Cd2HfZrO6 (R3)

This crystal was derived from CdZrO3 (R3c; itself made from Al2O3 by substitution) by replacing 50% of the Zr by Hf in an ordered pattern.

PBEsol: plane-wave DFT (VASP), gave the structure
HSE06@PBE: hybrid DFT (GPAW), at the PBEsol geometry
MACE-MPA-0: machine-learned potential, relaxed for itself

Computing times, on virtual CPUs of a shared server
Method | k-points | One run
PBEsol (VASP) | 5×5×5 | not given
r2SCAN (VASP) | 5×5×5 | not given
HSE06@PBE (GPAW) | 3×3×3 | 2 min on 4 CPUs
MACE-MPA-0 | n/a | under 1 s on 1 CPU
One run is the wall time to compute the 10-atom cell from scratch, at fixed geometry with those k-points, plus any analysis of its bands, orbitals and charges, which differs between methods.

The crystal is trigonal (R3). Its primitive cell in extended XYZ format, in Å:
10
Lattice="2.7684 1.5984 4.8057 -2.7684 1.5984 4.8057 0 -3.1967 4.8057" pbc="T T T"
O -1.745 0.31 8.295
O -1.04 1.899 5.904
O 0.605 -1.666 8.295
O 1.141 1.357 8.295
O -1.124 -1.85 5.904
O 2.164 -0.049 5.904
Hf 0 0 2.146
Zr 0 0 9.345
Cd 0 0 5.401
Cd 0 0 12.594

Hf has 6 O at 2.04 to 2.12 Å; Zr has 6 O at 2.06 to 2.15 Å; Cd has 6 O at 2.22 to 2.52 Å.

Property | Method and value
Band gap (eV) | PBEsol gives 2.49, HSE06@PBE gives 4.09
Formation energy (eV/atom) | PBEsol gives −2.569, MACE-MPA-0 gives −2.618
Volume per atom (Å³) | PBEsol gives 12.76, MACE-MPA-0 gives 13.28
Bulk modulus (GPa) | MACE-MPA-0 gives 164
Harmonic-mean electron mass (m_e) | PBEsol gives 0.378
Harmonic-mean hole mass (m_e) | PBEsol gives 2.19

In PBEsol the gap is direct; the valence edge is mainly O p; the conduction edge is mainly Cd s and O s.

At 0 K, MACE-MPA-0 finds no imaginary vibration in a supercell of 80 atoms.